Crystal record: Au2CuAg3In8 (P1)

This crystal was derived from AuAg2Sn4 (C2/m) by replacing Sn by In, then replacing 25% of the Ag by Cu in an ordered pattern.

Method
The geometry is from r2SCAN (500 eV cutoff). Values from PBEsol and the machine-learned potential MACE-MPA-0 follow a separate relaxation.

Computing times, on virtual CPUs of a shared AMD EPYC server
Method | k-points | One run
r2SCAN | 7×6×7 | 3.9 min on 12 CPUs
PBEsol | 7×6×7 | 6.5 min on 4 CPUs
r2SCAN+D3(BJ)-ATM | 7×6×7 | 3.6 min on 4 CPUs
HSE06 | 7×6×7 | 4.1 min on 16 CPUs
MACE-MPA-0 | n/a | under 1 s on 1 CPU
One run is the wall time to compute the 14-atom cell from scratch, at fixed geometry with those k-points, plus any analysis of its bands, orbitals and charges, which differs between methods.

The density of states is a broadened average over interpolated bands, and can be 20% or more from the value at the Fermi level itself. The k-mesh alone changes the proportions of a cell here by 0.8%, so axial ratios and single lattice constants are uncertain by about that much.

Structure
The crystal is triclinic, P1 (No. 1), with a = 6.882 Å, b = 7.111 Å, c = 7.160 Å, α = 75.8°, β = 88.0°, γ = 64.6°. Its sites are Cu (0.424, 0.724, 0.936); Ag (0.439, 0.226, 0.444), (0.567, 0.281, 0.058), (0.567, 0.774, 0.564); In (0.336, 0.519, 0.686), (0.350, 0.001, 0.178), (0.653, 0.506, 0.302), (0.652, 0.976, 0.832), (0.871, 0.446, 0.881), (0.882, 0.944, 0.381), (0.127, 0.556, 0.117), (0.129, 0.053, 0.624); Au (0.005, 0.996, 0.998), (0.000, 0.498, 0.498).

Stability
At 0 K, MACE-MPA-0 finds no imaginary vibration in a supercell of 28 atoms. Its r2SCAN energy of mixing from AuAg2In4 and AuCu2In4 in the C2/m structure is +8 meV/atom.

Properties
Property | r2SCAN | PBEsol | MACE-MPA-0
Formation energy (eV/atom) | −0.116 | −0.094 | −0.088
Volume per atom (Å³) | 21.85 | 21.31 | 22.80
Bulk modulus (GPa) | n/a | n/a | 54
Density of states within 0.4 eV of E_F (states/eV per atom) | 0.37 | 0.38 | n/a

It has no band gap in r2SCAN, and the states at the Fermi level are mainly In p. It has none in HSE06 either.